Computed properties of MoFe3Ir12 (P4/mmm)

The starting structure is a calculated one from the Alexandria database (agm005903375).

How was it computed?
The geometry is from PBEsol (our DFT code, 420 eV cutoff) under symmetry constraints. Single-point runs followed with TM (VASP) and r2SCAN (VASP). Values from the machine-learned potential MACE-MPA-0 follow a separate relaxation.

Computing times, on virtual CPUs of a shared AMD EPYC server
Method | k-points | One run
PBEsol (our DFT code) | 9×9×2 | 93 s on 2 CPUs
TM (VASP) | 9×9×2 | not given
r2SCAN (VASP) | 9×9×2 | not given
HSE12 (our DFT code) | 9×9×2 | 85 s on 16 CPUs
HSE06 (our DFT code) | 9×9×2 | 72 s on 16 CPUs
MACE-MPA-0 | n/a | under 1 s on 1 CPU
PBEsol+DMFT (w2dynamics) | 10×10×2 | not given
One run is the wall time to compute the 16-atom cell from scratch, at fixed geometry with those k-points, plus any analysis of its bands, orbitals and charges, which differs between methods. DMFT's k-points and times are for primitive cells, which can have fewer atoms, and one run covers its bands and all the iterations of its loop.

TM is Tao and Mo's meta-GGA, which comes from an expansion of the density matrix. The density of states is a broadened average over interpolated bands, and can be 20% or more from the value at the Fermi level itself. Bulk MoFe3Ir12 was computed with parallel spins. At its relaxed geometry under PBEsol, the lower of two antiparallel starts ends about 140 meV per magnetic atom lower, so the moment, gap and stability given are not the ground state's.

Where are the atoms?
The crystal is tetragonal (P4/mmm). Its primitive cell in extended XYZ format, in Å:
16
Lattice="3.7992 0 0 0 3.7992 0 0 0 15.1662" pbc="T T T"
Fe 0 0 7.583
Fe 0 0 3.85
Fe 0 0 11.317
Mo 0 0 0
Ir 1.9 1.9 0
Ir 1.9 1.9 7.583
Ir 1.9 1.9 3.812
Ir 1.9 1.9 11.354
Ir 0 1.9 1.915
Ir 0 1.9 13.251
Ir 1.9 0 1.915
Ir 1.9 0 13.251
Ir 0 1.9 5.706
Ir 0 1.9 9.46
Ir 1.9 0 5.706
Ir 1.9 0 9.46

What does the calculation predict?
Formation energy (eV/atom): PBEsol gives −0.091, MACE-MPA-0 gives −0.112
Bulk modulus (GPa): PBEsol gives 269, MACE-MPA-0 gives 317
Density of states within 0.4 eV of E_F (states/eV per atom): PBEsol gives 1.08, TM gives 0.95, r2SCAN gives 0.76
Shear modulus (GPa): PBEsol gives 196, MACE-MPA-0 gives 198

The hybrid HSE12 in our DFT code disagrees on the density of states within 0.4 eV of E_F, giving 0.44 states/eV per atom.

What is known of its stability?
At 0 K, PBEsol finds no imaginary vibration at the zone centre.